ReSTe (P-3m1)

ReSTe was modelled from MoSTe (P-3m1; itself made from MoS2 by substitution) by replacing Mo by Re.

Structure relaxed by PBE+D3(BJ) in the program VASP.

Computing times, on virtual CPUs of a shared server
Method | k-points | One run
PBE+D3(BJ) (VASP) | 12×12×1 | 8.2 min on 1 CPU
One run is the wall time to compute the 12-atom cell from scratch, at fixed geometry with those k-points, plus any analysis of its bands, orbitals and charges, which differs between methods.

A machine-learned potential finds that this structure, once disturbed, distorts and gains at least 62 meV per atom. The density of states is a broadened average over interpolated bands, and can be 20% or more from the value at the Fermi level itself. The formation energy's elemental references include the S8 molecule.

The crystal is trigonal (P-3m1). Its primitive cell in fractional coordinates:
a, b, c = 3.317, 3.317, 25.495 Å; α, β, γ = 90°, 90°, 120°
S 0.6667 0.3333 0.5563
S 0.3333 0.6667 0.4437
S 0.6667 0.3333 0.6695
S 0.3333 0.6667 0.3305
Re 0.6667 0.3333 0.8619
Re 0.3333 0.6667 0.1381
Re 0.6667 0.3333 0.3873
Re 0.3333 0.6667 0.6127
Te 0.6667 0.3333 0.0629
Te 0.3333 0.6667 0.9371
Te 0.6667 0.3333 0.2134
Te 0.3333 0.6667 0.7866

Property | PBE+D3(BJ)
Formation energy (eV/atom) | −0.057
Volume per atom (Å³) | 20.24
Density of states within 0.4 eV of E_F (states/eV per atom) | 0.72

It has no band gap in PBE+D3(BJ), and the states at the Fermi level are mainly Re d.